Monoclinic CaMgCu4Si2Se6Te2 from first principles

CaMgCu4Si2Se6Te2 was modelled from MgCu2SiSe3Te (Cm) by replacing 50% of the Mg by Ca in an ordered pattern.

How was it computed?
The geometry is from HSE06 (VASP, 500 eV cutoff) under symmetry constraints. Values from r2SCAN (VASP) follow a separate relaxation.

Computing times, on virtual CPUs of a shared Intel Xeon server
Method | k-points | One run
HSE06 (VASP) | 3×3×2 | 10 min on 16 CPUs
r2SCAN (VASP) | 4×4×3 | 3.7 min on 8 CPUs
LAK (VASP) | 4×4×3 | 13 min on 4 CPUs
LC-ωPBE (VASP) | 2×2×2 | 8.1 min on 8 CPUs
One run is the wall time to compute the 16-atom cell from scratch, at fixed geometry with those k-points, plus any analysis of its bands, orbitals and charges, which differs between methods. Semilocal runs correct the energies, forces and stresses of HSE06 (VASP) for a coarse k-mesh, and a single run's time leaves them out.

Spin-orbit coupling is left out of the properties listed below, though the crystal holds Te. The HSE06 k-mesh is coarse, which can put its gap about 0.05 eV off.

Where are the atoms?
data_CaMgCu4Si2Se6Te2
_symmetry_space_group_name_H-M 'Cm'
_symmetry_Int_Tables_number 8
_cell_length_a 10.827
_cell_length_b 8.528
_cell_length_c 8.377
_cell_angle_alpha 90
_cell_angle_beta 92.73
_cell_angle_gamma 90
loop_
_atom_site_label
_atom_site_fract_x
_atom_site_fract_y
_atom_site_fract_z
Ca1 0.797 0 0.3173
Mg1 0.2664 0 0.7597
Si1 0.7509 0 0.7538
Si2 0.2605 0 0.2285
Cu1 0.4953 0.2436 0.4971
Cu2 0.0055 0.2443 0.9869
Se1 0.6106 0 0.5426
Se2 0.1276 0 0.0067
Se3 0.3904 0.2081 0.2336
Se4 0.3769 0.28 0.7394
Te1 0.6324 0 0.9983
Te2 0.1227 0 0.4665

What does the calculation predict?
Property | Method and value
Band gap (eV) | HSE06 gives 1.82, r2SCAN gives 1.17
Formation energy (eV/atom) | HSE06 gives −0.677, r2SCAN gives −0.628
Volume per atom (Å³) | HSE06 gives 24.14, r2SCAN gives 23.77

In HSE06 the gap is direct in this ordered cell; the valence edge is mainly Cu d and Se p. LC-ωPBE typically makes a semiconductor's gap 4.5 eV too wide. The hybrid LC-ωPBE in the program VASP disagrees on the band gap, giving 6.54 eV. Local-orbital PBEsol+D3 in the program GPAW disagrees on the band gap, giving 0.61 eV.

What is known of its stability?
At 0 K, the machine-learned potential PET-OMat-S finds no imaginary vibration in a supercell of 64 atoms. Its HSE06 energy of mixing from MgCu2SiSe3Te and CaCu2SiSe3Te in the Cm structure is +14 meV/atom.